Relaxed structures: ScTaN2

Shear strain was applied to ScTaN2 between [0001] and [1-100]. The strain is the decrease of the right angle between them, in hundredths of a radian. Indices refer to the conventional cell of the ordered crystal (P63/mmc). Only the atoms relaxed in the strained cells.

ScTaN2 (P63/mmc), +1.5% shear strain between [0001] and [1-100], relaxed in PBEsol (VASP):
{"group": "C2/m", "cell": {"a": 5.279, "b": 3.048, "c": 10.522, "beta": 90.86}, "sites": [["N", "4i", 0.1661, 0.5, 0.6248], ["N", "4i", 0.167, 0.5, 0.8752], ["Sc", "2a", 0, 0, 0], ["Sc", "2c", 0, 0, 0.5], ["Ta", "4i", 0.1668, 0.5, 0.25]]}

ScTaN2 (P63/mmc), +3% shear strain between [0001] and [1-100], relaxed in PBEsol (VASP):
{"group": "C2/m", "cell": {"a": 5.279, "b": 3.048, "c": 10.523, "beta": 91.72}, "sites": [["N", "4i", 0.1655, 0.5, 0.6249], ["N", "4i", 0.1673, 0.5, 0.8751], ["Sc", "2a", 0, 0, 0], ["Sc", "2c", 0, 0, 0.5], ["Ta", "4i", 0.1671, 0.5, 0.25]]}

ScTaN2 (P63/mmc), +4.5% shear strain between [0001] and [1-100], relaxed in PBEsol (VASP):
{"group": "C2/m", "cell": {"a": 5.28, "b": 3.048, "c": 10.525, "beta": 92.58}, "sites": [["N", "4i", 0.1646, 0.5, 0.6249], ["N", "4i", 0.1674, 0.5, 0.8751], ["Sc", "2a", 0, 0, 0], ["Sc", "2c", 0, 0, 0.5], ["Ta", "4i", 0.1677, 0.5, 0.25]]}
